Relaxed structures: BaH2O7Cl2

In BaH2O7Cl2, one Cl atom in 4 was replaced by Se, Br or Te. All runs used one cell of 24 atoms, in which the atoms and the lattice relaxed.

BaH2O7Cl2 (C2/c), relaxed in HSE06 (our DFT code):
{"group": "C2/c", "cell": {"a": 12.707, "b": 8.004, "c": 8.943, "beta": 131.78}, "sites": [["Ba", "4e", 0, 0.1434, 0.25], ["Cl", "8f", 0.1949, 0.477, 0.6917], ["H", "8f", 0.0434, 0.2639, 0.8653], ["O", "4e", 0, 0.1929, 0.75], ["O", "8f", 0.1177, 0.3626, 0.1157], ["O", "8f", 0.1545, 0.0162, 0.639], ["O", "8f", 0.1899, 0.4076, 0.5328]]}

BaH2O7Cl2 (C2/c), relaxed in PBEsol (our DFT code):
{"group": "C2/c", "cell": {"a": 12.529, "b": 7.865, "c": 8.865, "beta": 131.8}, "sites": [["Ba", "4e", 0, 0.1419, 0.25], ["Cl", "8f", 0.1937, 0.4773, 0.6892], ["H", "8f", 0.0431, 0.2675, 0.8683], ["O", "4e", 0, 0.1944, 0.75], ["O", "8f", 0.1131, 0.3574, 0.1106], ["O", "8f", 0.152, 0.0193, 0.6372], ["O", "8f", 0.1901, 0.4076, 0.5274]]}

BaH2O7Cl2 (C2/c), relaxed in r2SCAN (our DFT code):
{"group": "C2/c", "cell": {"a": 12.569, "b": 7.861, "c": 8.923, "beta": 131.61}, "sites": [["Ba", "4e", 0, 0.1444, 0.25], ["Cl", "8f", 0.1952, 0.4754, 0.6928], ["H", "8f", 0.0421, 0.2709, 0.8651], ["O", "4e", 0, 0.1986, 0.75], ["O", "8f", 0.1154, 0.3605, 0.119], ["O", "8f", 0.1523, 0.017, 0.6361], ["O", "8f", 0.191, 0.4105, 0.5308]]}

BaH2O7Cl2 (C2/c), relaxed in vdW-DF3-opt1 (Quantum ESPRESSO):
{"group": "C2/c", "cell": {"a": 12.469, "b": 7.773, "c": 8.875, "beta": 131.57}, "sites": [["Ba", "4e", 0, 0.1425, 0.25], ["Cl", "8f", 0.194, 0.4756, 0.6904], ["H", "8f", 0.0429, 0.2759, 0.8689], ["O", "4e", 0, 0.2013, 0.75], ["O", "8f", 0.1117, 0.3563, 0.114], ["O", "8f", 0.1508, 0.02, 0.6361], ["O", "8f", 0.1906, 0.4101, 0.5258]]}

BaH2O7Cl2 (C2/c), relaxed in r2SCAN+D4 (our DFT code):
{"group": "C2/c", "cell": {"a": 12.499, "b": 7.809, "c": 8.881, "beta": 131.51}, "sites": [["Ba", "4e", 0, 0.1439, 0.25], ["Cl", "8f", 0.1949, 0.475, 0.6926], ["H", "8f", 0.0422, 0.2732, 0.8656], ["O", "4e", 0, 0.2006, 0.75], ["O", "8f", 0.1147, 0.36, 0.1191], ["O", "8f", 0.1521, 0.0172, 0.636], ["O", "8f", 0.1909, 0.4108, 0.5297]]}

Se substituting for Cl in BaH2O7Cl2 (C2/c), 1 in 4, spin-polarized, relaxed in HSE06 (our DFT code):
24
Lattice="6.42 -4.0619 0.0072 6.3719 3.985 0.0196 0.3694 4.0316 6.7254" pbc="T T T"
O 8.705 -0.857 0.139
H 4.927 -1.956 0.824
O 7.055 1.202 0.773
O 1.102 0.214 1.01
Se 7.749 -0.192 1.308
O 11.144 1.459 1.61
Ba 4.884 2.82 1.684
Cl 8.409 3.839 2.123
H 11.027 2.024 2.385
O 8.712 0.099 2.606
O 2.601 1.12 2.62
O 7.558 3.271 3.196
O 5.658 0.687 3.563
O 10.63 2.818 4.108
O 4.587 3.824 4.303
H 2.087 1.921 4.357
Cl 4.779 0.111 4.617
Ba 8.323 1.115 5.093
O 1.971 2.485 5.132
Cl 5.443 4.164 5.456
O 12.057 3.774 5.762
H 8.021 5.917 5.878
O 5.987 2.893 5.994
O 4.519 4.705 6.488

Se substituting for Cl in BaH2O7Cl2 (C2/c), 1 in 4, spin-polarized, relaxed in PBEsol (our DFT code):
24
Lattice="6.3079 -3.994 -0.0061 6.2642 3.9241 0.0017 0.3484 3.9633 6.6455" pbc="T T T"
O 8.609 -0.834 0.071
O 6.933 1.243 0.706
H 4.839 -1.897 0.778
O 1.043 0.244 0.987
Se 7.612 -0.187 1.251
O 10.907 1.449 1.556
Ba 4.78 2.785 1.644
Cl 8.247 3.78 2.095
H 10.795 2.018 2.352
O 8.603 0.124 2.556
O 2.568 1.136 2.625
O 7.373 3.217 3.179
O 5.581 0.665 3.458
O 10.405 2.725 3.993
O 4.493 3.736 4.237
H 2.066 1.863 4.29
Cl 4.679 0.097 4.527
Ba 8.163 1.088 5.01
O 1.952 2.439 5.077
Cl 5.352 4.095 5.404
O 11.858 3.685 5.669
H 7.871 5.814 5.824
O 5.912 2.804 5.957
O 4.406 4.63 6.448

Se substituting for Cl in BaH2O7Cl2 (C2/c), 1 in 4, spin-polarized, relaxed in r2SCAN (our DFT code):
24
Lattice="6.3458 -4.0079 -0.0082 6.2846 3.9105 0.0081 0.3438 3.9697 6.7241" pbc="T T T"
O 8.632 -0.84 0.099
H 4.858 -1.87 0.81
O 6.945 1.187 0.769
O 1.076 0.206 0.986
Se 7.65 -0.221 1.289
O 11 1.471 1.59
Ba 4.804 2.77 1.68
Cl 8.292 3.741 2.101
H 10.856 2.036 2.364
O 8.625 0.079 2.592
O 2.604 1.103 2.598
O 7.416 3.214 3.194
O 5.599 0.66 3.546
O 10.431 2.741 4.104
O 4.497 3.773 4.28
H 2.063 1.833 4.353
Cl 4.699 0.115 4.618
Ba 8.196 1.088 5.069
O 1.945 2.401 5.127
Cl 5.362 4.107 5.443
O 11.893 3.685 5.76
H 7.886 5.765 5.86
O 5.933 2.818 5.951
O 4.428 4.605 6.506

Se substituting for Cl in BaH2O7Cl2 (C2/c), 1 in 4, spin-polarized, relaxed in r2SCAN+D4 (our DFT code):
24
Lattice="6.3174 -3.9733 -0.0065 6.2528 3.8709 0.0087 0.3414 3.9314 6.7099" pbc="T T T"
O 8.601 -0.832 0.1
H 4.843 -1.825 0.81
O 6.901 1.178 0.768
O 1.071 0.211 0.98
Se 7.615 -0.224 1.291
O 10.957 1.478 1.593
Ba 4.781 2.749 1.679
Cl 8.249 3.696 2.094
H 10.797 2.041 2.365
O 8.591 0.088 2.588
O 2.603 1.091 2.592
O 7.369 3.178 3.186
O 5.576 0.646 3.535
O 10.364 2.705 4.1
H 2.055 1.785 4.337
O 4.47 3.728 4.275
Cl 4.676 0.113 4.612
Ba 8.158 1.07 5.061
O 1.934 2.354 5.11
Cl 5.334 4.067 5.435
O 11.838 3.635 5.75
H 7.838 5.683 5.844
O 5.919 2.782 5.936
O 4.399 4.548 6.505

Br substituting for Cl in BaH2O7Cl2 (C2/c), 1 in 4, relaxed in HSE06 (our DFT code):
24
Lattice="6.3856 -4.0066 0.0065 6.3953 4.022 0.0255 0.4006 4.0306 6.7108" pbc="T T T"
O 8.651 -0.803 0.174
O 7.083 1.194 0.784
H 4.93 -1.888 0.857
O 1.126 0.182 0.962
Br 7.644 -0.242 1.353
O 11.283 1.575 1.669
Ba 4.886 2.882 1.667
Cl 8.431 3.879 2.11
H 11.065 2.134 2.426
O 8.705 0.16 2.54
O 2.564 1.142 2.595
O 7.562 3.313 3.17
O 5.648 0.731 3.537
O 10.623 2.922 4.118
O 4.593 3.873 4.293
H 2.089 1.906 4.352
Cl 4.763 0.181 4.6
Ba 8.331 1.168 5.056
O 1.979 2.483 5.118
Cl 5.466 4.215 5.434
O 12.059 3.889 5.756
H 8.131 5.952 5.901
O 6.01 2.943 5.968
O 4.556 4.76 6.474

Br substituting for Cl in BaH2O7Cl2 (C2/c), 1 in 4, relaxed in PBEsol (our DFT code):
24
Lattice="6.2938 -3.9392 -0.016 6.2976 3.9454 0.0084 0.371 3.9628 6.6526" pbc="T T T"
O 8.567 -0.799 0.104
O 6.942 1.208 0.714
H 4.897 -1.822 0.829
O 1.086 0.195 0.926
Br 7.529 -0.246 1.296
O 11.149 1.563 1.645
Ba 4.799 2.844 1.642
Cl 8.29 3.804 2.081
H 10.887 2.124 2.408
O 8.602 0.184 2.497
O 2.529 1.166 2.594
O 7.389 3.247 3.148
O 5.585 0.714 3.448
O 10.406 2.829 4.02
O 4.489 3.783 4.236
H 2.052 1.844 4.281
Cl 4.672 0.177 4.527
Ba 8.18 1.132 4.982
O 1.941 2.425 5.064
Cl 5.365 4.138 5.395
O 11.878 3.786 5.679
H 7.962 5.815 5.84
O 5.927 2.845 5.935
O 4.429 4.671 6.449

Br substituting for Cl in BaH2O7Cl2 (C2/c), 1 in 4, relaxed in r2SCAN (our DFT code):
24
Lattice="6.3233 -3.9472 -0.0146 6.3138 3.9321 0.0095 0.367 3.959 6.7215" pbc="T T T"
O 8.593 -0.787 0.131
O 6.961 1.17 0.775
H 4.869 -1.801 0.854
O 1.102 0.179 0.932
Br 7.562 -0.273 1.333
O 11.191 1.581 1.661
Ba 4.816 2.816 1.665
Cl 8.32 3.772 2.079
H 10.899 2.124 2.408
O 8.628 0.157 2.527
O 2.571 1.132 2.568
O 7.424 3.251 3.159
O 5.597 0.691 3.521
O 10.421 2.834 4.119
O 4.504 3.803 4.27
H 2.061 1.807 4.35
Cl 4.69 0.182 4.607
Ba 8.207 1.136 5.035
O 1.945 2.387 5.116
Cl 5.38 4.138 5.427
O 11.91 3.774 5.752
O 5.953 2.85 5.93
H 7.991 5.771 5.881
O 4.451 4.633 6.496

Br substituting for Cl in BaH2O7Cl2 (C2/c), 1 in 4, relaxed in vdW-DF3-opt1 (Quantum ESPRESSO):
24
Lattice="6.2858 -3.8982 -0.0257 6.2664 3.8672 0.0059 0.3518 3.9077 6.6977" pbc="T T T"
O 8.569 -0.792 0.072
O 6.858 1.169 0.711
H 4.871 -1.744 0.855
O 1.08 0.18 0.91
Br 7.513 -0.28 1.302
O 11.214 1.588 1.695
Ba 4.773 2.788 1.655
Cl 8.249 3.714 2.078
H 10.834 2.117 2.447
O 8.611 0.215 2.489
O 2.538 1.17 2.576
O 7.327 3.198 3.166
O 5.574 0.683 3.466
O 10.29 2.77 4.056
O 4.445 3.732 4.246
H 2.034 1.737 4.303
Cl 4.65 0.181 4.57
Ba 8.133 1.097 5.001
O 1.961 2.323 5.1
Cl 5.322 4.068 5.424
O 11.839 3.657 5.706
O 5.899 2.752 5.929
H 7.896 5.645 5.873
O 4.37 4.553 6.505

Br substituting for Cl in BaH2O7Cl2 (C2/c), 1 in 4, relaxed in r2SCAN+D4 (our DFT code):
24
Lattice="6.2935 -3.9178 -0.0144 6.2809 3.8977 0.01 0.364 3.9271 6.7008" pbc="T T T"
O 8.558 -0.779 0.122
O 6.917 1.161 0.772
H 4.84 -1.768 0.854
O 1.096 0.179 0.928
Br 7.526 -0.277 1.329
O 11.147 1.585 1.664
Ba 4.792 2.796 1.66
Cl 8.278 3.734 2.075
H 10.84 2.12 2.41
O 8.593 0.163 2.517
O 2.569 1.126 2.559
O 7.38 3.225 3.157
O 5.576 0.68 3.504
O 10.355 2.804 4.109
H 2.053 1.769 4.331
O 4.477 3.767 4.257
Cl 4.667 0.183 4.593
Ba 8.163 1.12 5.019
O 1.933 2.349 5.095
Cl 5.351 4.105 5.412
O 11.852 3.734 5.736
O 5.932 2.818 5.909
H 7.944 5.701 5.862
O 4.421 4.588 6.485

Te substituting for Cl in BaH2O7Cl2 (C2/c), 1 in 4, spin-polarized, relaxed in HSE06 (our DFT code):
24
Lattice="6.4692 -4.1174 0.0417 6.3645 3.9495 0.0656 0.3831 4.0472 6.7933" pbc="T T T"
O 8.743 -1.01 0.135
O 6.924 1.21 0.805
H 4.928 -1.949 0.9
O 1.137 0.197 1.015
Te 7.637 -0.35 1.428
Ba 4.862 2.83 1.698
O 11.444 1.489 1.772
Cl 8.422 3.805 2.188
H 11.077 1.984 2.519
O 2.596 1.14 2.638
O 8.84 0.106 2.718
O 7.576 3.233 3.255
O 5.709 0.63 3.583
O 10.657 2.751 4.205
O 4.643 3.755 4.364
H 2.105 1.872 4.483
Cl 4.827 0.082 4.651
Ba 8.433 1.044 5.18
O 1.973 2.461 5.234
Cl 5.468 4.13 5.527
O 12.089 3.721 5.85
H 7.964 5.891 6.031
O 6.031 2.873 6.09
O 4.518 4.658 6.538

Te substituting for Cl in BaH2O7Cl2 (C2/c), 1 in 4, spin-polarized, relaxed in PBEsol (our DFT code):
24
Lattice="6.3527 -4.0463 0.0421 6.2331 3.8546 0.0708 0.3709 3.9672 6.7231" pbc="T T T"
O 8.614 -1.032 0.099
O 6.758 1.179 0.755
H 4.931 -1.851 0.917
O 1.101 0.166 0.955
Te 7.48 -0.393 1.413
Ba 4.743 2.78 1.678
O 11.4 1.55 1.834
Cl 8.238 3.69 2.176
O 2.529 1.155 2.628
H 10.94 2.009 2.583
O 8.74 0.144 2.655
O 7.352 3.13 3.244
O 5.615 0.635 3.515
O 10.38 2.655 4.124
O 4.511 3.669 4.316
H 2.036 1.771 4.401
Cl 4.707 0.088 4.595
Ba 8.255 0.984 5.105
O 1.9 2.375 5.159
Cl 5.35 4.026 5.498
O 11.842 3.597 5.807
O 5.906 2.726 6.046
H 7.763 5.711 5.995
O 4.387 4.542 6.532

Te substituting for Cl in BaH2O7Cl2 (C2/c), 1 in 4, spin-polarized, relaxed in r2SCAN (our DFT code):
24
Lattice="6.4018 -4.0438 0.0153 6.2958 3.8755 0.0575 0.3599 3.9883 6.7912" pbc="T T T"
O 8.684 -0.979 0.08
O 6.826 1.193 0.782
H 4.868 -1.842 0.906
O 1.114 0.184 0.983
Te 7.558 -0.372 1.401
Ba 4.796 2.784 1.694
O 11.388 1.557 1.778
Cl 8.321 3.705 2.167
H 10.965 2.013 2.525
O 2.599 1.121 2.612
O 8.785 0.136 2.667
O 7.445 3.18 3.254
O 5.654 0.64 3.572
O 10.485 2.703 4.193
O 4.55 3.721 4.342
H 2.073 1.774 4.463
Cl 4.752 0.109 4.654
Ba 8.304 1.036 5.134
O 1.929 2.379 5.201
Cl 5.39 4.072 5.516
O 11.95 3.648 5.849
O 5.981 2.788 6.029
H 7.84 5.748 5.998
O 4.433 4.543 6.569

Te substituting for Cl in BaH2O7Cl2 (C2/c), 1 in 4, spin-polarized, relaxed in r2SCAN+D4 (our DFT code):
24
Lattice="6.3643 -4.0088 0.0152 6.2537 3.8337 0.0565 0.3543 3.9487 6.777" pbc="T T T"
O 8.644 -0.973 0.078
O 6.776 1.179 0.776
H 4.822 -1.8 0.907
O 1.1 0.188 0.979
Te 7.511 -0.381 1.4
Ba 4.763 2.762 1.691
O 11.328 1.57 1.779
Cl 8.262 3.658 2.159
H 10.887 2.008 2.529
O 2.592 1.111 2.603
O 8.738 0.145 2.658
O 7.383 3.144 3.247
O 5.625 0.635 3.562
O 10.401 2.668 4.178
O 4.516 3.682 4.329
H 2.065 1.724 4.453
Cl 4.722 0.109 4.644
Ba 8.244 1.013 5.122
O 1.928 2.329 5.192
Cl 5.352 4.029 5.506
O 11.878 3.591 5.832
O 5.95 2.745 6.008
H 7.787 5.663 5.988
O 4.393 4.481 6.564
